Relaxed structures: NiGa2O4

In NiGa2O4, every Ga atom was replaced by Co or In. Each began in the structure of NiGa2O4, and the atoms and the lattice relaxed within its symmetry.

NiGa2O4 (Imma), spin-polarized, relaxed in PBEsol (VASP):
{"group": "Imma", "cell": {"a": 5.775, "b": 5.915, "c": 8.25}, "sites": [["Ga", "4a", 0, 0, 0], ["Ga", "4e", 0, 0.25, 0.3676], ["Ni", "4d", 0.25, 0.25, 0.75], ["O", "8h", 0, 0.0092, 0.7621], ["O", "8i", 0.2354, 0.25, 0.9978]]}

NiIn2O4 (Imma), held on the lattice of NiGa2O4, spin-polarized, relaxed in PBEsol (VASP):
{"group": "Imma", "cell": {"a": 5.775, "b": 5.915, "c": 8.25}, "sites": [["In", "4a", 0, 0, 0], ["In", "4e", 0, 0.25, 0.3638], ["Ni", "4d", 0.25, 0.25, 0.75], ["O", "8h", 0, 0.0363, 0.7523], ["O", "8i", 0.2435, 0.25, 0.9826]]}
